Relaxed structures: NbSbF

Films of NbSbF with (11-20) faces were cut to different thicknesses. Each has the bulk's composition, and bare surfaces. Indices refer to the conventional cell of the ordered crystal (R3m). The in-plane lattice was held at the bulk's, and all atoms relaxed.

NbSbF (R3m), relaxed in PBEsol (VASP):
{"group": "R3m", "cell": {"a": 3.044, "c": 22.298}, "sites": [["F", "3a", 0, 0, 0.4097], ["Nb", "3a", 0, 0, 0.0144], ["Sb", "3a", 0, 0, 0.5759]]}

The (11-20) surface of NbSbF (R3m), 4.6 Å film, relaxed in PBEsol (VASP):
9
Lattice="7.6369 0.1026 0 -1.2819 5.1139 0 0 0 16.049" pbc="T T F"
F 0.425 4.75 6.443
Sb 5.888 0.127 6.529
Nb -0.588 2.941 6.873
Nb 0.521 0.381 8.025
F 1.316 2.372 8.025
Sb 4.496 2.374 8.025
Nb -0.588 2.941 9.177
Sb 5.888 0.127 9.52
F 0.425 4.75 9.606

The (11-20) surface of NbSbF (R3m), 6.1 Å film, relaxed in PBEsol (VASP):
12
Lattice="7.6369 0.1026 0 -1.2819 5.1139 0 0 0 17.5735" pbc="T T F"
Sb 5.607 0.702 6.25
F 0.577 4.445 6.747
F 1.416 1.804 7.125
Nb -0.447 2.694 7.075
Nb 0.274 0.164 7.836
Sb 4.642 3.182 8.038
Sb 5.283 0.625 9.536
Nb -0.367 2.721 9.738
F 0.775 4.361 10.449
Nb 0.194 0.137 10.498
F 1.218 1.888 10.827
Sb 4.966 3.259 11.324

The (11-20) surface of NbSbF (R3m), 7.6 Å film, relaxed in PBEsol (VASP):
15
Lattice="7.6369 0.1026 0 -1.2819 5.1139 0 0 0 19.098" pbc="T T F"
Sb 6.605 0.421 5.58
Nb -0.602 2.84 6.796
F 0.582 4.507 6.908
Sb 4.572 3.092 7.842
Nb 0.159 0.065 8.066
F 1.015 2.115 8.055
Sb 5.289 0.407 9.549
Nb -0.531 2.625 9.549
F 0.432 4.64 9.549
Nb 0.159 0.065 11.032
F 1.015 2.115 11.043
Sb 4.572 3.092 11.256
F 0.582 4.507 12.19
Nb -0.602 2.84 12.302
Sb 6.605 0.421 13.518
